Relaxed structures: TaNiSi

Films of TaNiSi with (11-20) faces were cut to different thicknesses. Each has the bulk's composition, and bare surfaces. Indices refer to the conventional cell of the ordered crystal (R-3m). The in-plane lattice was held at the bulk's, and all atoms relaxed.

TaNiSi (R-3m), relaxed in PBEsol:
{"group": "R-3m", "cell": {"a": 3.854, "c": 20.797}, "sites": [["Ni", "6c", 0, 0, 0.2615], ["Si", "6c", 0, 0, 0.3733], ["Ta", "6c", 0, 0, 0.1225]]}

TaNiSi (R-3m), relaxed in r2SCAN+rVV10:
{"group": "R-3m", "cell": {"a": 3.853, "c": 20.86}, "sites": [["Ni", "6c", 0, 0, 0.2617], ["Si", "6c", 0, 0, 0.3728], ["Ta", "6c", 0, 0, 0.122]]}

The (11-20) surface of TaNiSi (R-3m), 3.9 Å film, relaxed in r2SCAN:
12
Lattice="7.3151 0.0042 0 -2.0446 6.3724 0 0 0 14.9266" pbc="T T F"
Ni 1.103 1.606 6.469
Ni 4.168 4.771 6.469
Si 6.245 0.761 6.563
Ta 3.861 2.258 6.628
Ta 1.41 4.118 6.628
Si -0.975 5.616 6.563
Ta 2.432 0.932 8.298
Ta 2.838 5.444 8.298
Si 0.047 2.43 8.363
Si 5.223 3.947 8.363
Ni 5.19 1.585 8.457
Ni 0.081 4.792 8.457

The (11-20) surface of TaNiSi (R-3m), 3.9 Å film, relaxed in PBEsol:
12
Lattice="7.2806 -0.0007 0 -2.0391 6.3555 0 0 0 14.9266" pbc="T T F"
Ni 1.107 1.597 6.464
Ni 4.135 4.758 6.464
Si 6.207 0.762 6.564
Ta 3.824 2.258 6.625
Ta 1.417 4.097 6.625
Si -0.965 5.593 6.564
Ta 2.437 0.919 8.302
Ta 2.805 5.436 8.302
Si 0.054 2.415 8.362
Si 5.187 3.94 8.362
Ni 5.154 1.58 8.462
Ni 0.087 4.774 8.462

The (11-20) surface of TaNiSi (R-3m), 3.9 Å film, relaxed in r2SCAN+rVV10:
12
Lattice="7.3007 0.0059 0 -2.039 6.3552 0 0 0 14.9266" pbc="T T F"
Ni 1.107 1.602 6.469
Ni 4.155 4.76 6.469
Si 6.234 0.765 6.56
Ta 3.851 2.254 6.624
Ta 1.411 4.107 6.624
Si -0.972 5.596 6.56
Ta 2.43 0.929 8.303
Ta 2.831 5.432 8.303
Si 0.047 2.419 8.366
Si 5.214 3.943 8.366
Ni 5.174 1.582 8.457
Ni 0.087 4.779 8.457

The (11-20) surface of TaNiSi (R-3m), 5.8 Å film, relaxed in r2SCAN:
18
Lattice="7.3151 0.0042 0 -2.0446 6.3724 0 0 0 16.8533" pbc="T T F"
Si 6.266 0.784 6.494
Ni 1.155 1.637 6.508
Ni 4.115 4.74 6.508
Si -0.996 5.593 6.494
Ta 3.868 2.295 6.56
Ta 1.403 4.082 6.56
Ta 2.463 0.846 8.427
Ni 5.238 1.696 8.427
Si 0.089 2.369 8.427
Si 5.181 4.007 8.427
Ni 0.033 4.681 8.427
Ta 2.807 5.53 8.427
Ni 1.155 1.637 10.345
Ta 3.868 2.295 10.294
Ta 1.403 4.082 10.294
Ni 4.115 4.74 10.345
Si 6.266 0.784 10.359
Si -0.996 5.593 10.359

The (11-20) surface of TaNiSi (R-3m), 5.8 Å film, relaxed in PBEsol:
18
Lattice="7.2806 -0.0007 0 -2.0391 6.3555 0 0 0 16.8533" pbc="T T F"
Si 6.226 0.773 6.499
Ni 1.151 1.629 6.503
Ni 4.09 4.726 6.503
Si -0.984 5.582 6.499
Ta 3.829 2.286 6.568
Ta 1.412 4.069 6.568
Ta 2.45 0.843 8.427
Ni 5.206 1.68 8.427
Si 0.097 2.363 8.427
Si 5.144 3.992 8.427
Ni 0.036 4.675 8.427
Ta 2.792 5.512 8.427
Ta 3.829 2.286 10.285
Ta 1.412 4.069 10.285
Si 6.226 0.773 10.355
Ni 1.151 1.629 10.351
Ni 4.09 4.726 10.351
Si -0.984 5.582 10.355

The (11-20) surface of TaNiSi (R-3m), 5.8 Å film, relaxed in r2SCAN+rVV10:
18
Lattice="7.3007 0.0059 0 -2.039 6.3552 0 0 0 16.8533" pbc="T T F"
Si 6.255 0.783 6.494
Ni 1.157 1.636 6.509
Ni 4.104 4.725 6.509
Si -0.994 5.578 6.494
Ta 3.861 2.285 6.559
Ta 1.401 4.077 6.559
Ta 2.459 0.844 8.427
Ni 5.227 1.691 8.427
Si 0.092 2.363 8.427
Si 5.17 3.998 8.427
Ni 0.034 4.67 8.427
Ta 2.803 5.517 8.427
Ni 1.157 1.636 10.345
Ta 3.861 2.285 10.294
Ta 1.401 4.077 10.294
Ni 4.104 4.725 10.345
Si 6.255 0.783 10.36
Si -0.994 5.578 10.36

The (11-20) surface of TaNiSi (R-3m), 7.7 Å film, relaxed in r2SCAN:
24
Lattice="7.3151 0.0042 0 -2.0446 6.3724 0 0 0 18.7799" pbc="T T F"
Si 6.215 0.829 6.49
Ni 1.107 1.6 6.484
Ni 4.164 4.776 6.484
Si -0.944 5.548 6.49
Ta 3.883 2.344 6.574
Ta 1.388 4.032 6.574
Ta 2.437 0.813 8.344
Ta 2.834 5.564 8.344
Si 0.086 2.374 8.402
Si 5.185 4.003 8.402
Ni 5.199 1.681 8.47
Ni 0.071 4.696 8.47
Ni 1.094 1.51 10.31
Ni 4.177 4.867 10.31
Si 6.207 0.816 10.377
Ta 3.856 2.378 10.436
Ta 1.414 3.999 10.436
Si -0.937 5.56 10.377
Ta 2.41 0.846 12.206
Ta 2.861 5.53 12.206
Ni 5.186 1.59 12.296
Si 0.078 2.361 12.29
Si 5.192 4.015 12.29
Ni 0.084 4.786 12.296

The (11-20) surface of TaNiSi (R-3m), 7.7 Å film, relaxed in PBEsol:
24
Lattice="7.2806 -0.0007 0 -2.0391 6.3555 0 0 0 18.7799" pbc="T T F"
Si 6.189 0.815 6.497
Ni 1.119 1.596 6.482
Ni 4.122 4.759 6.482
Si -0.947 5.54 6.497
Ta 3.845 2.327 6.582
Ta 1.397 4.028 6.582
Ta 2.433 0.81 8.358
Si 0.097 2.37 8.4
Si 5.145 3.985 8.4
Ta 2.809 5.545 8.358
Ni 5.175 1.667 8.468
Ni 0.066 4.688 8.468
Ni 1.086 1.51 10.312
Ni 4.156 4.844 10.312
Si 6.164 0.807 10.38
Ta 3.829 2.367 10.422
Ta 1.413 3.988 10.422
Si -0.923 5.548 10.38
Ta 2.416 0.85 12.197
Ta 2.825 5.505 12.197
Ni 5.142 1.581 12.298
Si 0.072 2.362 12.283
Si 5.169 3.993 12.283
Ni 0.1 4.774 12.298

The (11-20) surface of TaNiSi (R-3m), 7.7 Å film, relaxed in r2SCAN+rVV10:
24
Lattice="7.3007 0.0059 0 -2.039 6.3552 0 0 0 18.7799" pbc="T T F"
Si 6.208 0.827 6.491
Ni 1.113 1.6 6.487
Ni 4.149 4.761 6.487
Si -0.946 5.534 6.491
Ta 3.874 2.334 6.575
Ta 1.387 4.027 6.575
Ta 2.434 0.812 8.351
Si 0.087 2.368 8.403
Si 5.175 3.993 8.403
Ta 2.828 5.55 8.351
Ni 5.19 1.676 8.47
Ni 0.072 4.685 8.47
Ni 1.091 1.508 10.31
Ni 4.17 4.853 10.31
Si 6.194 0.816 10.377
Ta 3.848 2.372 10.429
Ta 1.414 3.989 10.429
Si -0.933 5.546 10.377
Ta 2.407 0.85 12.205
Ta 2.855 5.511 12.205
Ni 5.168 1.584 12.293
Si 0.073 2.356 12.289
Si 5.188 4.005 12.289
Ni 0.093 4.777 12.293
